Relaxed structures: In4AlPAs4

A uniaxial stress strained In4AlPAs4 along [11-20]. Positive strain is tensile. Indices refer to the conventional cell of the ordered crystal (R3m). The atoms and the rest of the lattice relaxed, so that the only stress is the imposed one.

In4AlPAs4 (R3m), relaxed in HSE06 (our DFT code):
{"group": "R3m", "cell": {"a": 4.23, "c": 51.818}, "sites": [["Al", "3a", 0, 0, 0.55], ["As", "3a", 0, 0, 0.2027], ["As", "3a", 0, 0, 0.5974], ["As", "3a", 0, 0, 0.8002], ["As", "3a", 0, 0, 0.9994], ["In", "3a", 0, 0, 0.1516], ["In", "3a", 0, 0, 0.3507], ["In", "3a", 0, 0, 0.7493], ["In", "3a", 0, 0, 0.9486], ["P", "3a", 0, 0, 0.4001]]}

In4AlPAs4 (R3m), relaxed in PBEsol (our DFT code):
{"group": "R3m", "cell": {"a": 4.215, "c": 51.638}, "sites": [["Al", "3a", 0, 0, 0.5499], ["As", "3a", 0, 0, 0.2028], ["As", "3a", 0, 0, 0.5973], ["As", "3a", 0, 0, 0.8002], ["As", "3a", 0, 0, 0.9995], ["In", "3a", 0, 0, 0.1516], ["In", "3a", 0, 0, 0.3508], ["In", "3a", 0, 0, 0.7493], ["In", "3a", 0, 0, 0.9487], ["P", "3a", 0, 0, 0.4001]]}

In4AlPAs4 (R3m), relaxed in r2SCAN (our DFT code):
{"group": "R3m", "cell": {"a": 4.228, "c": 51.847}, "sites": [["Al", "3a", 0, 0, 0.55], ["As", "3a", 0, 0, 0.2028], ["As", "3a", 0, 0, 0.5972], ["As", "3a", 0, 0, 0.8002], ["As", "3a", 0, 0, 0.9994], ["In", "3a", 0, 0, 0.1516], ["In", "3a", 0, 0, 0.3507], ["In", "3a", 0, 0, 0.7493], ["In", "3a", 0, 0, 0.9486], ["P", "3a", 0, 0, 0.4001]]}

In4AlPAs4 (R3m), relaxed in LDA (VASP):
{"group": "R3m", "cell": {"a": 4.183, "c": 51.235}, "sites": [["Al", "3a", 0, 0, 0.5498], ["As", "3a", 0, 0, 0.2027], ["As", "3a", 0, 0, 0.5974], ["As", "3a", 0, 0, 0.8001], ["As", "3a", 0, 0, 0.9995], ["In", "3a", 0, 0, 0.1515], ["In", "3a", 0, 0, 0.3508], ["In", "3a", 0, 0, 0.7492], ["In", "3a", 0, 0, 0.9487], ["P", "3a", 0, 0, 0.4001]]}

In4AlPAs4 (R3m), relaxed in r2SCAN+rVV10 (our DFT code):
{"group": "R3m", "cell": {"a": 4.212, "c": 51.654}, "sites": [["Al", "3a", 0, 0, 0.4501], ["As", "3a", 0, 0, 0.0006], ["As", "3a", 0, 0, 0.1998], ["As", "3a", 0, 0, 0.4028], ["As", "3a", 0, 0, 0.7972], ["In", "3a", 0, 0, 0.0514], ["In", "3a", 0, 0, 0.2507], ["In", "3a", 0, 0, 0.6493], ["In", "3a", 0, 0, 0.8484], ["P", "3a", 0, 0, 0.5999]]}

In4AlPAs4 (R3m), relaxed in PBEsol0 (our DFT code):
{"group": "R3m", "cell": {"a": 4.186, "c": 51.31}, "sites": [["Al", "3a", 0, 0, 0.4501], ["As", "3a", 0, 0, 0.0005], ["As", "3a", 0, 0, 0.1998], ["As", "3a", 0, 0, 0.4026], ["As", "3a", 0, 0, 0.7973], ["In", "3a", 0, 0, 0.0513], ["In", "3a", 0, 0, 0.2507], ["In", "3a", 0, 0, 0.6492], ["In", "3a", 0, 0, 0.8485], ["P", "3a", 0, 0, 0.5999]]}

In4AlPAs4 (R3m), -1% uniaxial strain along [11-20], relaxed in HSE06 (our DFT code):
{"group": "Cm", "cell": {"a": 7.351, "b": 4.187, "c": 17.487, "beta": 98.31}, "sites": [["Al", "2a", 0.4501, 0, 0.35], ["As", "2a", 0.1994, 0, 0.5995], ["As", "2a", 0.2967, 0.5, 0.3919], ["As", "2a", 0.4022, 0, 0.2081], ["As", "2a", 0.5, 0.5, 0.0019], ["In", "2a", 0.0521, 0, 0.154], ["In", "2a", 0.1498, 0.5, 0.9476], ["In", "2a", 0.2512, 0, 0.752], ["In", "2a", 0.3491, 0.5, 0.5451], ["P", "2a", 0.0995, 0.5, 0.7999]]}

In4AlPAs4 (R3m), -1% uniaxial strain along [11-20], relaxed in PBEsol (our DFT code):
{"group": "Cm", "cell": {"a": 7.327, "b": 4.173, "c": 17.429, "beta": 98.33}, "sites": [["Al", "2a", 0.4503, 0, 0.3503], ["As", "2a", 0.1994, 0, 0.5997], ["As", "2a", 0.2967, 0.5, 0.3918], ["As", "2a", 0.4023, 0, 0.2082], ["As", "2a", 0.4999, 0.5, 0.0018], ["In", "2a", 0.0521, 0, 0.1538], ["In", "2a", 0.1497, 0.5, 0.9474], ["In", "2a", 0.2513, 0, 0.7521], ["In", "2a", 0.3491, 0.5, 0.5451], ["P", "2a", 0.0994, 0.5, 0.7998]]}

In4AlPAs4 (R3m), -1% uniaxial strain along [11-20], relaxed in r2SCAN (our DFT code):
{"group": "Cm", "cell": {"a": 7.349, "b": 4.186, "c": 17.498, "beta": 98.31}, "sites": [["Al", "2a", 0.4501, 0, 0.35], ["As", "2a", 0, 0, 0.002], ["As", "2a", 0.1994, 0, 0.5995], ["As", "2a", 0.2966, 0.5, 0.3917], ["As", "2a", 0.4024, 0, 0.2085], ["In", "2a", 0.0521, 0, 0.154], ["In", "2a", 0.1498, 0.5, 0.9476], ["In", "2a", 0.2512, 0, 0.7518], ["In", "2a", 0.349, 0.5, 0.5449], ["P", "2a", 0.0995, 0.5, 0.8]]}

In4AlPAs4 (R3m), -1% uniaxial strain along [11-20], relaxed in PBEsol0 (our DFT code):
{"group": "Cm", "cell": {"a": 7.276, "b": 4.144, "c": 17.317, "beta": 98.31}, "sites": [["Al", "2a", 0.4502, 0, 0.3501], ["As", "2a", 0.1994, 0, 0.5997], ["As", "2a", 0.2968, 0.5, 0.3922], ["As", "2a", 0.4022, 0, 0.2079], ["As", "2a", 0.5, 0.5, 0.0018], ["In", "2a", 0.052, 0, 0.1537], ["In", "2a", 0.1498, 0.5, 0.9475], ["In", "2a", 0.2512, 0, 0.7519], ["In", "2a", 0.3491, 0.5, 0.5452], ["P", "2a", 0.0994, 0.5, 0.7999]]}

In4AlPAs4 (R3m), -2% uniaxial strain along [11-20], relaxed in HSE06 (our DFT code):
{"group": "Cm", "cell": {"a": 7.375, "b": 4.145, "c": 17.53, "beta": 98.57}, "sites": [["Al", "2a", 0.4501, 0, 0.3499], ["As", "2a", 0.199, 0, 0.5997], ["As", "2a", 0.2962, 0.5, 0.392], ["As", "2a", 0.4018, 0, 0.2083], ["As", "2a", 0.4994, 0.5, 0.002], ["In", "2a", 0.0527, 0, 0.1538], ["In", "2a", 0.1503, 0.5, 0.9474], ["In", "2a", 0.2517, 0, 0.7518], ["In", "2a", 0.3497, 0.5, 0.5449], ["P", "2a", 0.099, 0.5, 0.8001]]}

In4AlPAs4 (R3m), -2% uniaxial strain along [11-20], relaxed in PBEsol (our DFT code):
{"group": "Cm", "cell": {"a": 7.353, "b": 4.131, "c": 17.475, "beta": 98.6}, "sites": [["Al", "2a", 0.4504, 0, 0.3502], ["As", "2a", 0.1989, 0, 0.5998], ["As", "2a", 0.2961, 0.5, 0.392], ["As", "2a", 0.4019, 0, 0.2084], ["As", "2a", 0.4994, 0.5, 0.002], ["In", "2a", 0.0528, 0, 0.1536], ["In", "2a", 0.1502, 0.5, 0.9472], ["In", "2a", 0.2518, 0, 0.7519], ["In", "2a", 0.3497, 0.5, 0.5449], ["P", "2a", 0.0989, 0.5, 0.8]]}

In4AlPAs4 (R3m), -2% uniaxial strain along [11-20], relaxed in r2SCAN (our DFT code):
{"group": "Cm", "cell": {"a": 7.374, "b": 4.144, "c": 17.541, "beta": 98.58}, "sites": [["Al", "2a", 0.4501, 0, 0.3499], ["As", "2a", 0.1989, 0, 0.5996], ["As", "2a", 0.2961, 0.5, 0.3918], ["As", "2a", 0.402, 0, 0.2087], ["As", "2a", 0.4995, 0.5, 0.0022], ["In", "2a", 0.0528, 0, 0.1538], ["In", "2a", 0.1503, 0.5, 0.9474], ["In", "2a", 0.2517, 0, 0.7516], ["In", "2a", 0.3497, 0.5, 0.5447], ["P", "2a", 0.099, 0.5, 0.8001]]}

In4AlPAs4 (R3m), -2% uniaxial strain along [11-20], relaxed in PBEsol0 (our DFT code):
{"group": "Cm", "cell": {"a": 7.301, "b": 4.103, "c": 17.361, "beta": 98.58}, "sites": [["Al", "2a", 0.4503, 0, 0.3501], ["As", "2a", 0.1989, 0, 0.5998], ["As", "2a", 0.2962, 0.5, 0.3923], ["As", "2a", 0.4018, 0, 0.2081], ["As", "2a", 0.4994, 0.5, 0.002], ["In", "2a", 0.0528, 0, 0.1535], ["In", "2a", 0.1503, 0.5, 0.9473], ["In", "2a", 0.2517, 0, 0.7517], ["In", "2a", 0.3498, 0.5, 0.545], ["P", "2a", 0.0989, 0.5, 0.8]]}

In4AlPAs4 (R3m), -3% uniaxial strain along [11-20], relaxed in HSE06 (our DFT code):
{"group": "Cm", "cell": {"a": 7.4, "b": 4.103, "c": 17.573, "beta": 98.81}, "sites": [["Al", "2a", 0.4502, 0, 0.3498], ["As", "2a", 0.1986, 0, 0.5998], ["As", "2a", 0.2956, 0.5, 0.3922], ["As", "2a", 0.4014, 0, 0.2086], ["As", "2a", 0.4989, 0.5, 0.0022], ["In", "2a", 0.0534, 0, 0.1536], ["In", "2a", 0.1508, 0.5, 0.9472], ["In", "2a", 0.2522, 0, 0.7516], ["In", "2a", 0.3504, 0.5, 0.5447], ["P", "2a", 0.0985, 0.5, 0.8002]]}

In4AlPAs4 (R3m), -3% uniaxial strain along [11-20], relaxed in PBEsol (our DFT code):
{"group": "Cm", "cell": {"a": 7.38, "b": 4.089, "c": 17.523, "beta": 98.85}, "sites": [["Al", "2a", 0.4504, 0, 0.3501], ["As", "2a", 0.1984, 0, 0.6], ["As", "2a", 0.2954, 0.5, 0.3921], ["As", "2a", 0.4015, 0, 0.2087], ["As", "2a", 0.4988, 0.5, 0.0022], ["In", "2a", 0.0536, 0, 0.1535], ["In", "2a", 0.1508, 0.5, 0.947], ["In", "2a", 0.2523, 0, 0.7517], ["In", "2a", 0.3504, 0.5, 0.5446], ["P", "2a", 0.0983, 0.5, 0.8001]]}

In4AlPAs4 (R3m), -3% uniaxial strain along [11-20], relaxed in r2SCAN (our DFT code):
{"group": "Cm", "cell": {"a": 7.399, "b": 4.101, "c": 17.584, "beta": 98.84}, "sites": [["Al", "2a", 0.4501, 0, 0.3498], ["As", "2a", 0.1985, 0, 0.5998], ["As", "2a", 0.2955, 0.5, 0.3919], ["As", "2a", 0.4016, 0, 0.2089], ["As", "2a", 0.4989, 0.5, 0.0024], ["In", "2a", 0.0535, 0, 0.1537], ["In", "2a", 0.1508, 0.5, 0.9473], ["In", "2a", 0.2522, 0, 0.7514], ["In", "2a", 0.3503, 0.5, 0.5445], ["P", "2a", 0.0985, 0.5, 0.8003]]}

In4AlPAs4 (R3m), -3% uniaxial strain along [11-20], relaxed in LDA (VASP):
{"group": "Cm", "cell": {"a": 7.325, "b": 4.058, "c": 17.387, "beta": 98.87}, "sites": [["Al", "2a", 0.4506, 0, 0.3502], ["As", "2a", 0.1984, 0, 0.6001], ["As", "2a", 0.2955, 0.5, 0.3924], ["As", "2a", 0.4015, 0, 0.2084], ["As", "2a", 0.4987, 0.5, 0.0021], ["In", "2a", 0.0536, 0, 0.1532], ["In", "2a", 0.1507, 0.5, 0.9469], ["In", "2a", 0.2523, 0, 0.7517], ["In", "2a", 0.3504, 0.5, 0.5448], ["P", "2a", 0.0983, 0.5, 0.8001]]}

In4AlPAs4 (R3m), -3% uniaxial strain along [11-20], relaxed in r2SCAN+rVV10 (our DFT code):
{"group": "Cm", "cell": {"a": 7.373, "b": 4.086, "c": 17.523, "beta": 98.86}, "sites": [["Al", "2a", 0.4502, 0, 0.35], ["As", "2a", 0.1985, 0, 0.5999], ["As", "2a", 0.2954, 0.5, 0.392], ["As", "2a", 0.4016, 0, 0.2089], ["As", "2a", 0.4988, 0.5, 0.0024], ["In", "2a", 0.0536, 0, 0.1536], ["In", "2a", 0.1508, 0.5, 0.9472], ["In", "2a", 0.2522, 0, 0.7514], ["In", "2a", 0.3504, 0.5, 0.5445], ["P", "2a", 0.0984, 0.5, 0.8002]]}

In4AlPAs4 (R3m), -3% uniaxial strain along [11-20], relaxed in PBEsol0 (our DFT code):
{"group": "Cm", "cell": {"a": 7.327, "b": 4.061, "c": 17.406, "beta": 98.83}, "sites": [["Al", "2a", 0.4504, 0, 0.35], ["As", "2a", 0.1985, 0, 0.6], ["As", "2a", 0.2955, 0.5, 0.3925], ["As", "2a", 0.4014, 0, 0.2084], ["As", "2a", 0.4988, 0.5, 0.0022], ["In", "2a", 0.0535, 0, 0.1533], ["In", "2a", 0.1509, 0.5, 0.9472], ["In", "2a", 0.2523, 0, 0.7516], ["In", "2a", 0.3504, 0.5, 0.5448], ["P", "2a", 0.0984, 0.5, 0.8002]]}

In4AlPAs4 (R3m), -3% uniaxial strain along [11-20], other dimensions held, relaxed in HSE06 (our DFT code):
{"group": "Cm", "cell": {"a": 7.326, "b": 4.103, "c": 17.444, "beta": 98.05}, "sites": [["Al", "2a", 0.45, 0, 0.35], ["As", "2a", 0.1981, 0, 0.5998], ["As", "2a", 0.2952, 0.5, 0.3921], ["As", "2a", 0.4019, 0, 0.2087], ["As", "2a", 0.4987, 0.5, 0.0023], ["In", "2a", 0.054, 0, 0.1536], ["In", "2a", 0.1507, 0.5, 0.9472], ["In", "2a", 0.2525, 0, 0.7516], ["In", "2a", 0.3501, 0.5, 0.5446], ["P", "2a", 0.0987, 0.5, 0.8002]]}

In4AlPAs4 (R3m), -3% uniaxial strain along [11-20], other dimensions held, relaxed in PBEsol (our DFT code):
{"group": "Cm", "cell": {"a": 7.301, "b": 4.089, "c": 17.384, "beta": 98.05}, "sites": [["Al", "2a", 0.4502, 0, 0.3503], ["As", "2a", 0.1981, 0, 0.6], ["As", "2a", 0.2949, 0.5, 0.392], ["As", "2a", 0.4021, 0, 0.2088], ["As", "2a", 0.4986, 0.5, 0.0023], ["In", "2a", 0.0542, 0, 0.1535], ["In", "2a", 0.1506, 0.5, 0.9469], ["In", "2a", 0.2526, 0, 0.7516], ["In", "2a", 0.3501, 0.5, 0.5445], ["P", "2a", 0.0986, 0.5, 0.8001]]}

In4AlPAs4 (R3m), -3% uniaxial strain along [11-20], other dimensions held, relaxed in r2SCAN (our DFT code):
{"group": "Cm", "cell": {"a": 7.323, "b": 4.101, "c": 17.454, "beta": 98.04}, "sites": [["Al", "2a", 0.45, 0, 0.35], ["As", "2a", 0.198, 0, 0.5998], ["As", "2a", 0.295, 0.5, 0.3919], ["As", "2a", 0.4022, 0, 0.209], ["As", "2a", 0.4988, 0.5, 0.0025], ["In", "2a", 0.0543, 0, 0.1537], ["In", "2a", 0.1507, 0.5, 0.9472], ["In", "2a", 0.2525, 0, 0.7514], ["In", "2a", 0.3499, 0.5, 0.5443], ["P", "2a", 0.0987, 0.5, 0.8002]]}

In4AlPAs4 (R3m), -3% uniaxial strain along [11-20], other dimensions held, relaxed in PBEsol0 (our DFT code):
{"group": "Cm", "cell": {"a": 7.251, "b": 4.061, "c": 17.275, "beta": 98.04}, "sites": [["Al", "2a", 0.4502, 0, 0.3501], ["As", "2a", 0.1981, 0, 0.6], ["As", "2a", 0.2951, 0.5, 0.3924], ["As", "2a", 0.4018, 0, 0.2085], ["As", "2a", 0.4986, 0.5, 0.0023], ["In", "2a", 0.0541, 0, 0.1534], ["In", "2a", 0.1508, 0.5, 0.9471], ["In", "2a", 0.2526, 0, 0.7515], ["In", "2a", 0.3501, 0.5, 0.5446], ["P", "2a", 0.0986, 0.5, 0.8001]]}
